Relaxed structures: Nb4C2SiSn

One point defect at a time was put into Nb4C2SiSn: Si-on-C antisite; Nb-on-Si antisite; Si-on-Sn antisite. The perfect cell has 32 atoms. Its lattice was held, and the atoms relaxed.

Nb4C2SiSn (P-6m2), relaxed in PBEsol:
{"group": "P-6m2", "cell": {"a": 3.202, "c": 13.132}, "sites": [["C", "2i", "2/3", "1/3", 0.2642], ["Nb", "2g", 0, 0, 0.3548], ["Nb", "2h", "1/3", "2/3", 0.1762], ["Si", "1d", "1/3", "2/3", 0.5], ["Sn", "1a", 0, 0, 0]]}

Nb4C2SiSn (P-6m2), relaxed in r2SCAN+SOC:
{"group": "P-6m2", "cell": {"a": 3.246, "c": 13.061}, "sites": [["C", "2i", "2/3", "1/3", 0.2647], ["Nb", "2g", 0, 0, 0.3564], ["Nb", "2h", "1/3", "2/3", 0.177], ["Si", "1d", "1/3", "2/3", 0.5], ["Sn", "1a", 0, 0, 0]]}

A neutral Si-on-C antisite in Nb4C2SiSn (P-6m2), 32-atom cell, relaxed in r2SCAN:
{"group": "P3m1", "cell": {"a": 6.492, "c": 13.064}, "sites": [["C", "1b", "1/3", "2/3", 0.7344], ["C", "3d", 0.3335, 0.1668, 0.2665], ["C", "3d", 0.3346, 0.1673, 0.7354], ["Nb", "1a", 0, 0, 0.3591], ["Nb", "1a", 0, 0, 0.6449], ["Nb", "1c", "2/3", "1/3", 0.1781], ["Nb", "1c", "2/3", "1/3", 0.8227], ["Nb", "3d", 0.0008, 0.5004, 0.6438], ["Nb", "3d", 0.1501, 0.3002, 0.1698], ["Nb", "3d", 0.1677, 0.3353, 0.8222], ["Nb", "3d", 0.5074, 0.0148, 0.3637], ["Si", "1b", "1/3", "2/3", 0.2583], ["Si", "1c", "2/3", "1/3", 0.5029], ["Si", "3d", 0.1656, 0.3312, 0.5022], ["Sn", "1a", 0, 0, 0.9913], ["Sn", "3d", 0.5008, 0.0017, 0.9991]]}

A neutral Si-on-C antisite in Nb4C2SiSn (P-6m2), 32-atom cell, relaxed in PBEsol:
{"group": "P3m1", "cell": {"a": 6.404, "c": 13.132}, "sites": [["C", "1a", 0, 0, 0.735], ["C", "3d", 0.0007, 0.5004, 0.2657], ["C", "3d", 0.0016, 0.5008, 0.736], ["Nb", "1b", "1/3", "2/3", 0.1775], ["Nb", "1b", "1/3", "2/3", 0.8236], ["Nb", "1c", "2/3", "1/3", 0.3558], ["Nb", "1c", "2/3", "1/3", 0.6472], ["Nb", "3d", 0.1664, 0.3327, 0.6451], ["Nb", "3d", 0.1746, 0.3492, 0.3629], ["Nb", "3d", 0.3314, 0.1657, 0.8231], ["Nb", "3d", 0.365, 0.1825, 0.1685], ["Si", "1a", 0, 0, 0.2586], ["Si", "1b", "1/3", "2/3", 0.5035], ["Si", "3d", 0.338, 0.169, 0.5022], ["Sn", "1c", "2/3", "1/3", 0.9916], ["Sn", "3d", 0.1673, 0.3347, 0.999]]}

A neutral Si-on-C antisite in Nb4C2SiSn (P-6m2), 32-atom cell, relaxed in r2SCAN+SOC:
{"group": "P3m1", "cell": {"a": 6.492, "c": 13.061}, "sites": [["C", "1a", 0, 0, 0.7345], ["C", "3d", 0.0002, 0.5001, 0.2664], ["C", "3d", 0.0012, 0.5006, 0.7355], ["Nb", "1b", "1/3", "2/3", 0.1781], ["Nb", "1b", "1/3", "2/3", 0.8227], ["Nb", "1c", "2/3", "1/3", 0.359], ["Nb", "1c", "2/3", "1/3", 0.645], ["Nb", "3d", 0.1663, 0.3325, 0.6439], ["Nb", "3d", 0.1741, 0.3482, 0.3637], ["Nb", "3d", 0.3314, 0.1657, 0.8222], ["Nb", "3d", 0.3662, 0.1831, 0.1697], ["Si", "1a", 0, 0, 0.2584], ["Si", "1b", "1/3", "2/3", 0.503], ["Si", "3d", 0.3356, 0.1678, 0.5022], ["Sn", "1c", "2/3", "1/3", 0.9913], ["Sn", "3d", 0.1675, 0.3351, 0.9991]]}

A neutral Nb-on-Si antisite in Nb4C2SiSn (P-6m2), 32-atom cell, relaxed in r2SCAN:
{"group": "P-6m2", "cell": {"a": 6.492, "c": 13.064}, "sites": [["C", "2i", "2/3", "1/3", 0.2569], ["C", "6n", 0.1694, 0.3388, 0.2594], ["Nb", "1b", 0, 0, 0.5], ["Nb", "2g", 0, 0, 0.1722], ["Nb", "2h", "1/3", "2/3", 0.3552], ["Nb", "6n", 0.0024, 0.5012, 0.1709], ["Nb", "6n", 0.3366, 0.1683, 0.346], ["Si", "3k", 0.5076, 0.0152, 0.5], ["Sn", "1c", "1/3", "2/3", 0], ["Sn", "3j", 0.333, 0.1665, 0]]}

A neutral Nb-on-Si antisite in Nb4C2SiSn (P-6m2), 32-atom cell, relaxed in PBEsol:
{"group": "P-6m2", "cell": {"a": 6.404, "c": 13.132}, "sites": [["C", "2i", "2/3", "1/3", 0.2571], ["C", "6n", 0.1691, 0.3382, 0.2597], ["Nb", "1b", 0, 0, 0.5], ["Nb", "2g", 0, 0, 0.1723], ["Nb", "2h", "1/3", "2/3", 0.3542], ["Nb", "6n", 0.0022, 0.5011, 0.1709], ["Nb", "6n", 0.3366, 0.1683, 0.3459], ["Si", "3k", 0.5081, 0.0161, 0.5], ["Sn", "1c", "1/3", "2/3", 0], ["Sn", "3j", 0.3331, 0.1666, 0]]}

A neutral Nb-on-Si antisite in Nb4C2SiSn (P-6m2), 32-atom cell, relaxed in r2SCAN+SOC:
{"group": "P-6m2", "cell": {"a": 6.492, "c": 13.061}, "sites": [["C", "2i", "2/3", "1/3", 0.2568], ["C", "6n", 0.1694, 0.3388, 0.2593], ["Nb", "1b", 0, 0, 0.5], ["Nb", "2g", 0, 0, 0.1721], ["Nb", "2h", "1/3", "2/3", 0.3552], ["Nb", "6n", 0.0024, 0.5012, 0.1708], ["Nb", "6n", 0.3366, 0.1683, 0.346], ["Si", "3k", 0.5076, 0.0152, 0.5], ["Sn", "1c", "1/3", "2/3", 0], ["Sn", "3j", 0.333, 0.1665, 0]]}

A neutral Si-on-Sn antisite in Nb4C2SiSn (P-6m2), 32-atom cell, relaxed in r2SCAN:
{"group": "P-6m2", "cell": {"a": 6.492, "c": 13.064}, "sites": [["C", "2g", 0, 0, 0.2598], ["C", "6n", 0.5006, 0.0011, 0.2625], ["Nb", "2h", "1/3", "2/3", 0.1759], ["Nb", "2i", "2/3", "1/3", 0.355], ["Nb", "6n", 0.1662, 0.3325, 0.3536], ["Nb", "6n", 0.3405, 0.1702, 0.1719], ["Si", "1d", "1/3", "2/3", 0.5], ["Si", "1e", "2/3", "1/3", 0], ["Si", "3k", 0.3312, 0.1656, 0.5], ["Sn", "3j", 0.1684, 0.3368, 0]]}

A neutral Si-on-Sn antisite in Nb4C2SiSn (P-6m2), 32-atom cell, relaxed in PBEsol:
{"group": "P-6m2", "cell": {"a": 6.404, "c": 13.132}, "sites": [["C", "2h", "1/3", "2/3", 0.2595], ["C", "6n", 0.3324, 0.1662, 0.2621], ["Nb", "2g", 0, 0, 0.3535], ["Nb", "2i", "2/3", "1/3", 0.1753], ["Nb", "6n", 0.001, 0.5005, 0.3523], ["Nb", "6n", 0.1635, 0.3271, 0.1717], ["Si", "1a", 0, 0, 0], ["Si", "1f", "2/3", "1/3", 0.5], ["Si", "3k", 0.1675, 0.3351, 0.5], ["Sn", "3j", 0.5015, 0.0029, 0]]}

A neutral Si-on-Sn antisite in Nb4C2SiSn (P-6m2), 32-atom cell, relaxed in r2SCAN+SOC:
{"group": "P-6m2", "cell": {"a": 6.492, "c": 13.061}, "sites": [["C", "2h", "1/3", "2/3", 0.2598], ["C", "6n", 0.3322, 0.1661, 0.2625], ["Nb", "2g", 0, 0, 0.3549], ["Nb", "2i", "2/3", "1/3", 0.1759], ["Nb", "6n", 0.0009, 0.5004, 0.3536], ["Nb", "6n", 0.1631, 0.3262, 0.1719], ["Si", "1a", 0, 0, 0], ["Si", "1f", "2/3", "1/3", 0.5], ["Si", "3k", 0.1677, 0.3354, 0.5], ["Sn", "3j", 0.5017, 0.0034, 0]]}
